Cubic CeLaCu4 from first principles

This crystal was derived from CeLaRu4 (F-43m) by replacing Ru by Cu.

We optimised the atoms and lattice with plane-wave PBEsol in VASP, keeping the symmetry. For comparison we relaxed it with the machine-learned potential PET-OMat-S.

Computing times, on virtual CPUs of a shared server
Method | k-points | One run
PBEsol (VASP) | 9×9×9 | 5.4 min on 16 CPUs
PET-OMat-S | n/a | under 1 s on 1 CPU
One run is the wall time to compute the 6-atom cell from scratch, at fixed geometry with those k-points, plus any analysis of its bands, orbitals and charges, which differs between methods.

The density of states is a broadened average over interpolated bands, and can be 20% or more from the value at the Fermi level itself. The spins were started parallel, and another order may lie lower.

{"space_group": "F-43m (No. 216)", "abc_angstrom": [7.412, 7.412, 7.412], "angles": [90, 90, 90], "sites": [["Cu", "16e", 0.1254, 0.1254, 0.6254], ["La", "4c", 0.25, 0.25, 0.25], ["Ce", "4a", 0, 0, 0]]}

At 0 K, PET-OMat-S finds it unstable, with imaginary vibration in a supercell of 48 atoms (down to 32i cm⁻¹).

Property | Method and value
Formation energy (eV/atom) | PBEsol gives −0.028, PET-OMat-S gives −0.058
Spin moment per atom (μB) | PBEsol gives 0.15
Volume per atom (Å³) | PBEsol gives 16.97, PET-OMat-S gives 17.89
Bulk modulus (GPa) | PET-OMat-S gives 75
Density of states at E_F (states/eV per atom) | PBEsol gives 1.50

It has no band gap in PBEsol.